Crystal record: Sr2In2Al (C2/m)

The starting structure is a calculated one from the Alexandria database (agm005945535).

r2SCAN: meta-GGA DFT (our DFT code), gave the structure
HSE06: hybrid DFT (our DFT code), at the r2SCAN geometry
PBEsol: plane-wave DFT (our DFT code), relaxed for itself
MACE-MPA-0: machine-learned potential, relaxed for itself

Computing times, on virtual CPUs of a shared Intel Xeon server
Method | k-points | One run
r2SCAN (our DFT code) | 7×7×3 | 3 min on 2 CPUs
r2SCAN (VASP) | 7×7×3 | not given
PBEsol (our DFT code) | 7×7×3 | 1.9 min on 2 CPUs
OFR2 (VASP) | 7×7×3 | not given
r2SCAN+rVV10 (our DFT code) | 7×7×3 | 1.9 min on 8 CPUs
HSE06 (our DFT code) | 7×7×3 | 3.2 min on 8 CPUs
HSE12 (our DFT code) | 7×7×3 | 3.4 min on 8 CPUs
MACE-MPA-0 | n/a | under 1 s on 1 CPU
One run is the wall time to compute the 10-atom cell from scratch, at fixed geometry with those k-points, plus any analysis of its bands, orbitals and charges, which differs between methods.

HSE06 tends to make a metal's bands too wide and its moments too large, so a GGA is often nearer to measurement. The density of states is a broadened average over interpolated bands, and can be 20% or more from the value at the Fermi level itself.

The crystal is monoclinic (C2/m). Its primitive cell in extended XYZ format, in Å:
10
Lattice="5.9945 -2.4201 -0.0147 5.9945 2.4201 -0.0147 -5.6268 0 10.6483" pbc="T T T"
Al -0.277 0 6.96
Al 6.639 0 3.659
Sr -1.785 0 3.557
Sr 8.147 0 7.062
Sr 1.652 0 1.162
Sr 4.71 0 9.457
In 1.698 0 4.728
In 4.664 0 5.891
In 5.134 0 1.238
In 1.228 0 9.381

At 0 K, PBEsol finds no imaginary vibration at the zone centre.

Property | r2SCAN | HSE06 | PBEsol | MACE-MPA-0
Formation energy (eV/atom) | −0.496 | n/a | −0.409 | −0.381
Volume per atom (Å³) | 30.86 | n/a | 29.78 | 31.11
Bulk modulus (GPa) | n/a | n/a | 38 | 31
Density of states at E_F (states/eV per atom) | 0.44 | 0.37 | 0.50 | n/a
Shear modulus (GPa) | n/a | n/a | 24 | 18
Debye temperature from elasticity (K) | n/a | n/a | 238 | 210
Highest phonon at Γ (cm⁻¹) | n/a | n/a | 245 | 210

It has no band gap in r2SCAN. It has none in HSE06 or HSE12 either.